Orthorhombic Ti2Pd2LiAg from first principles

This crystal was built from ZrPdAg (I4mm) by replacing 50% of the Ag by Li in an ordered pattern, then replacing Zr by Ti.

How was it computed?
Our DFT code relaxed the cell in r2SCAN, with our DFT code's soft PAW datasets, plane waves to 500 eV, Gaussian smearing of 0.1 eV. A copy was also relaxed with PBEsol (our DFT code), the machine-learned potential MACE-MPA-0 and LDA (VASP).

Computing times, on virtual CPUs of a shared AMD EPYC server
Method | k-points | One run
r2SCAN (our DFT code) | 7×8×8 | 69 s on 1 CPU
PBEsol (our DFT code) | 7×8×8 | 40 s on 1 CPU
LDA (VASP) | 7×8×8 | not given
r2SCAN+D3(BJ)-ATM (our DFT code) | 7×8×8 | 48 s on 1 CPU
MACE-MPA-0 | n/a | under 1 s on 1 CPU
One run is the wall time to compute the 6-atom cell from scratch, at fixed geometry with those k-points, plus any analysis of its bands, orbitals and charges, which differs between methods.

The density of states is a broadened average over interpolated bands, and can be 20% or more from the value at the Fermi level itself.

Where are the atoms?
The crystal is orthorhombic (Amm2). Its primitive cell in POSCAR format:
Ti2Pd2LiAg
1.0
3.2868 -3.2868 0
-1.6525 -1.6525 -4.2904
1.6525 1.6525 -4.2904
Ti Pd Li Ag
2 2 1 1
Direct
0 0.0088 0.0088
0.5 0.4981 0.4981
0 0.6594 0.6594
0.5 0.1429 0.1429
0.5 0.8144 0.8144
0 0.3329 0.3329

What does the calculation predict?
Property | r2SCAN | PBEsol | MACE-MPA-0 | LDA
Formation energy (eV/atom) | −0.315 | −0.325 | −0.312 | −0.340
Volume per atom (Å³) | 15.54 | 15.19 | 15.96 | 14.75
Bulk modulus (GPa) | n/a | n/a | 112 | n/a
Density of states at E_F (states/eV per atom) | 0.54 | 0.73 | n/a | 0.77
Highest phonon at Γ (cm⁻¹) | 463 | 468 | 450 | n/a

It has no band gap in r2SCAN, and the states at the Fermi level are mainly Ti d.

What is known of its stability?
At 0 K, r2SCAN finds it unstable, with imaginary vibration at the zone centre (down to 29i cm⁻¹).